Relaxed structures: InGaAlN3

One point defect at a time was put into InGaAlN3: Al vacancy (site 1 of 2); Ga-on-Al antisite (site 1 of 2); N interstitial. The perfect cell has 36 atoms. Its lattice was held, and the atoms relaxed.

InGaAlN3 (P3m1), relaxed in PBE (VASP):
{"group": "P3m1", "cell": {"a": 3.301, "c": 16.222}, "sites": [["Al", "1a", 0, 0, 0.1642], ["Al", "1c", "2/3", "1/3", 0.0127], ["Ga", "1c", "2/3", "1/3", 0.3202], ["Ga", "1c", "2/3", "1/3", 0.6681], ["In", "1a", 0, 0, 0.4943], ["In", "1a", 0, 0, 0.8425], ["N", "1a", 0, 0, 0.2812], ["N", "1a", 0, 0, 0.63], ["N", "1a", 0, 0, 0.979], ["N", "1c", "2/3", "1/3", 0.1296], ["N", "1c", "2/3", "1/3", 0.4402], ["N", "1c", "2/3", "1/3", 0.7882]]}

A neutral Al vacancy (site 1 of 2) in InGaAlN3 (P3m1), 36-atom cell, spin-polarized, relaxed in PBE (VASP):
{"group": "P31m", "cell": {"a": 5.718, "c": 16.222}, "sites": [["Al", "2b", "1/3", "2/3", 0.1663], ["Al", "3c", 0, 0.6611, 0.0115], ["Ga", "3c", 0, 0.6604, 0.3206], ["Ga", "3c", 0, 0.669, 0.6682], ["In", "1a", 0, 0, 0.4939], ["In", "1a", 0, 0, 0.846], ["In", "2b", "1/3", "2/3", 0.4962], ["In", "2b", "1/3", "2/3", 0.8402], ["N", "1a", 0, 0, 0.2979], ["N", "1a", 0, 0, 0.6283], ["N", "1a", 0, 0, 0.9825], ["N", "2b", "1/3", "2/3", 0.2833], ["N", "2b", "1/3", "2/3", 0.6304], ["N", "2b", "1/3", "2/3", 0.9734], ["N", "3c", 0, 0.594, 0.124], ["N", "3c", 0, 0.6644, 0.4412], ["N", "3c", 0, 0.671, 0.787]]}

A neutral Ga-on-Al antisite (site 1 of 2) in InGaAlN3 (P3m1), 36-atom cell, relaxed in PBE (VASP):
{"group": "P31m", "cell": {"a": 5.718, "c": 16.222}, "sites": [["Al", "2b", "1/3", "2/3", 0.1642], ["Al", "3c", 0, 0.6655, 0.0118], ["Ga", "1a", 0, 0, 0.1645], ["Ga", "3c", 0, 0.6647, 0.3211], ["Ga", "3c", 0, 0.6672, 0.6681], ["In", "1a", 0, 0, 0.4942], ["In", "1a", 0, 0, 0.8426], ["In", "2b", "1/3", "2/3", 0.4952], ["In", "2b", "1/3", "2/3", 0.8417], ["N", "1a", 0, 0, 0.2848], ["N", "1a", 0, 0, 0.6297], ["N", "1a", 0, 0, 0.9789], ["N", "2b", "1/3", "2/3", 0.2814], ["N", "2b", "1/3", "2/3", 0.6303], ["N", "2b", "1/3", "2/3", 0.9776], ["N", "3c", 0, 0.6569, 0.1284], ["N", "3c", 0, 0.6657, 0.4409], ["N", "3c", 0, 0.6674, 0.7879]]}

A neutral N interstitial in InGaAlN3 (P3m1), 36-atom cell, spin-polarized, relaxed in PBE (VASP):
37
Lattice="0 5.7181 0 -4.952 -2.8591 0 0 0 16.2224" pbc="T T T"
N -2.983 -0.219 0.193
Al -0.298 3.948 0.206
Al -1.495 0.998 0.335
Al -3.293 3.602 0.335
N -0.071 3.817 2.073
N -1.553 0.969 2.197
N -3.297 3.667 2.197
Al -3.301 -0.036 2.484
Al -4.943 2.808 2.75
Al -1.632 2.824 2.75
N -3.321 -0.024 4.457
N -1.649 2.837 4.619
N -0.011 5.675 4.619
Ga -3.313 -1.901 5.162
Ga -4.933 0.907 5.193
Ga -1.691 0.908 5.162
N -3.332 -1.894 7.109
N -1.707 0.92 7.109
N -0.006 3.78 7.135
In -0.031 -0.01 7.939
In -1.688 2.838 7.939
In -3.328 -0.02 8.037
N -0.066 0.011 10.138
N -1.724 2.857 10.138
N -3.37 0.004 10.232
Ga -3.367 -1.935 10.771
Ga -1.689 0.971 10.771
Ga -0.11 3.84 10.754
N -1.676 0.986 12.724
N -3.373 3.765 12.724
N -0.165 3.872 12.687
In -3.409 0.027 13.355
In -0.068 0.012 13.66
In -1.726 2.858 13.66
N -3.851 0.282 15.455
N -0.001 0.072 15.868
N -1.745 2.771 15.868
